Relaxed structures: HfS2

In a sheet of HfS2, one Hf atom in 16 was replaced by Zr or Nb. All runs used one cell of 48 atoms, in which the atoms and the in-plane lattice relaxed.

A sheet of HfS2, relaxed in r2SCAN:
48
Lattice="14.5973 0 0 -7.2986 12.6416 0 0 0 15.9041" pbc="T T F"
S 1.825 1.053 6.521
S 5.474 1.053 6.521
S 9.123 1.053 6.521
S 12.773 1.053 6.521
S 0 4.214 6.521
S 3.649 4.214 6.521
S 7.299 4.214 6.521
S 10.948 4.214 6.521
S -1.825 7.374 6.521
S 1.825 7.374 6.521
S 5.474 7.374 6.521
S 9.123 7.374 6.521
S -3.649 10.535 6.521
S 0 10.535 6.521
S 3.649 10.535 6.521
S 7.299 10.535 6.521
Hf 0 0 7.952
Hf 3.649 0 7.952
Hf 7.299 0 7.952
Hf 10.948 0 7.952
Hf -1.825 3.16 7.952
Hf 1.825 3.16 7.952
Hf 5.474 3.16 7.952
Hf 9.123 3.16 7.952
Hf -3.649 6.321 7.952
Hf 0 6.321 7.952
Hf 3.649 6.321 7.952
Hf 7.299 6.321 7.952
Hf -5.474 9.481 7.952
Hf -1.825 9.481 7.952
Hf 1.825 9.481 7.952
Hf 5.474 9.481 7.952
S 0 2.107 9.384
S 3.649 2.107 9.384
S 7.299 2.107 9.384
S 10.948 2.107 9.384
S -1.825 5.267 9.384
S 1.825 5.267 9.384
S 5.474 5.267 9.384
S 9.123 5.267 9.384
S -3.649 8.428 9.384
S 0 8.428 9.384
S 3.649 8.428 9.384
S 7.299 8.428 9.384
S -5.474 11.588 9.384
S -1.825 11.588 9.384
S 1.825 11.588 9.384
S 5.474 11.588 9.384

Zr substituting for Hf in a sheet of HfS2, 1 in 16, relaxed in r2SCAN:
48
Lattice="14.6082 0 0 -7.3041 12.6511 0 0 0 15.9041" pbc="T T F"
S 1.844 1.065 6.517
S 5.481 1.056 6.522
S 9.127 1.056 6.522
S 12.764 1.065 6.517
S 0 4.217 6.52
S 3.655 4.218 6.522
S 7.304 4.217 6.524
S 10.953 4.218 6.522
S -1.827 7.379 6.519
S 1.827 7.379 6.519
S 5.478 7.376 6.522
S 9.13 7.376 6.522
S -3.652 10.542 6.52
S 0 10.543 6.519
S 3.652 10.542 6.52
S 7.304 10.522 6.517
Hf 0 6.327 7.949
Hf -1.825 9.488 7.949
Hf 1.825 9.488 7.949
Zr 0 0 7.952
Hf 3.657 0 7.952
Hf 7.304 0 7.952
Hf 10.951 0 7.952
Hf -1.829 3.167 7.952
Hf 1.829 3.167 7.952
Hf 5.479 3.163 7.955
Hf 9.129 3.163 7.955
Hf -3.652 6.326 7.952
Hf 3.652 6.326 7.952
Hf 7.304 6.324 7.955
Hf -5.475 9.484 7.952
Hf 5.475 9.484 7.952
S 0 2.129 9.387
S 3.652 2.109 9.384
S 7.304 2.108 9.385
S 10.956 2.109 9.384
S -1.826 5.275 9.382
S 1.826 5.275 9.382
S 5.477 5.272 9.385
S 9.131 5.272 9.385
S -3.649 8.433 9.382
S 0 8.434 9.38
S 3.649 8.433 9.382
S 7.304 8.434 9.384
S -5.46 11.586 9.387
S -1.823 11.595 9.382
S 1.823 11.595 9.382
S 5.46 11.586 9.387

Zr substituting for Hf in a sheet of HfS2, 1 in 16, relaxed in PBEsol:
48
Lattice="14.4005 0 0 -7.2002 12.4712 0 0 0 15.9041" pbc="T T F"
S 1.816 1.048 6.504
S 5.403 1.041 6.508
S 8.998 1.041 6.508
S 12.585 1.048 6.504
S 0 4.157 6.507
S 3.603 4.158 6.508
S 7.2 4.157 6.51
S 10.797 4.158 6.508
S -1.801 7.274 6.506
S 1.801 7.274 6.506
S 5.401 7.272 6.508
S 9 7.272 6.508
S -3.6 10.393 6.507
S 0 10.394 6.506
S 3.6 10.393 6.507
S 7.2 10.374 6.504
Hf 0 6.237 7.949
Hf -1.799 9.353 7.949
Hf 1.799 9.353 7.949
Zr 0 0 7.952
Hf 3.605 0 7.952
Hf 7.2 0 7.952
Hf 10.796 0 7.952
Hf -1.802 3.122 7.952
Hf 1.802 3.122 7.952
Hf 5.401 3.118 7.955
Hf 8.999 3.118 7.955
Hf -3.6 6.236 7.952
Hf 3.6 6.236 7.952
Hf 7.2 6.235 7.955
Hf -5.398 9.35 7.952
Hf 5.398 9.35 7.952
S 0 2.097 9.4
S 3.6 2.079 9.398
S 7.2 2.078 9.399
S 10.8 2.079 9.398
S -1.799 5.2 9.396
S 1.799 5.2 9.396
S 5.399 5.197 9.399
S 9.001 5.197 9.399
S -3.597 8.313 9.396
S 0 8.314 9.394
S 3.597 8.313 9.396
S 7.2 8.314 9.398
S -5.384 11.423 9.4
S -1.798 11.43 9.396
S 1.798 11.43 9.396
S 5.384 11.423 9.4

Nb substituting for Hf in a sheet of HfS2, 1 in 16, spin-polarized, relaxed in r2SCAN:
48
Lattice="14.5512 0 0 -7.2756 12.6017 0 0 0 15.9041" pbc="T T F"
S 1.783 1.029 6.517
S 5.449 1.049 6.519
S 9.103 1.049 6.519
S 12.768 1.029 6.517
S 0 4.187 6.515
S 3.632 4.194 6.519
S 7.276 4.201 6.52
S 10.919 4.194 6.519
S -1.82 7.351 6.515
S 1.82 7.351 6.515
S 5.459 7.359 6.519
S 9.092 7.359 6.519
S -3.649 10.508 6.515
S 0 10.502 6.515
S 3.649 10.508 6.515
S 7.276 10.543 6.517
Nb 0 0 7.952
Hf 3.619 0 7.952
Hf 7.276 0 7.952
Hf 10.933 0 7.952
Hf -1.809 3.134 7.952
Hf 1.809 3.134 7.952
Hf 5.454 3.149 7.953
Hf 9.097 3.149 7.953
Hf -3.638 6.301 7.952
Hf 0 6.298 7.952
Hf 3.638 6.301 7.952
Hf 7.276 6.304 7.953
Hf -5.466 9.468 7.952
Hf -1.822 9.453 7.952
Hf 1.822 9.453 7.952
Hf 5.466 9.468 7.952
S 0 2.059 9.387
S 3.626 2.094 9.389
S 7.276 2.099 9.389
S 10.925 2.094 9.389
S -1.816 5.243 9.385
S 1.816 5.243 9.385
S 5.456 5.251 9.389
S 9.095 5.251 9.389
S -3.643 8.407 9.385
S 0 8.401 9.384
S 3.643 8.407 9.385
S 7.276 8.414 9.389
S -5.492 11.572 9.387
S -1.827 11.553 9.385
S 1.827 11.553 9.385
S 5.492 11.572 9.387

Nb substituting for Hf in a sheet of HfS2, 1 in 16, spin-polarized, relaxed in PBEsol:
48
Lattice="14.3209 0 0 -7.1605 12.4023 0 0 0 15.9041" pbc="T T F"
S 1.741 1.005 6.501
S 5.359 1.033 6.504
S 8.962 1.033 6.504
S 12.58 1.005 6.501
S 0 4.116 6.491
S 3.574 4.124 6.504
S 7.16 4.134 6.512
S 10.747 4.124 6.504
S -1.794 7.233 6.495
S 1.794 7.233 6.495
S 5.376 7.245 6.504
S 8.945 7.245 6.504
S -3.596 10.344 6.491
S 0 10.339 6.495
S 3.596 10.344 6.491
S 7.16 10.393 6.501
Hf 0 6.195 7.944
Hf -1.795 9.305 7.944
Hf 1.795 9.305 7.944
Nb 0 0 7.952
Hf 3.561 0 7.952
Hf 7.16 0 7.952
Hf 10.76 0 7.952
Hf -1.781 3.084 7.952
Hf 1.781 3.084 7.952
Hf 5.365 3.098 7.96
Hf 8.956 3.098 7.96
Hf -3.58 6.201 7.952
Hf 3.58 6.201 7.952
Hf 7.16 6.207 7.96
Hf -5.38 9.318 7.952
Hf 5.38 9.318 7.952
S 0 2.01 9.403
S 3.564 2.058 9.413
S 7.16 2.063 9.41
S 10.757 2.058 9.413
S -1.785 5.158 9.4
S 1.785 5.158 9.4
S 5.367 5.17 9.41
S 8.954 5.17 9.41
S -3.586 8.278 9.4
S 0 8.268 9.392
S 3.586 8.278 9.4
S 7.16 8.287 9.413
S -5.42 11.397 9.403
S -1.802 11.369 9.4
S 1.802 11.369 9.4
S 5.42 11.397 9.403
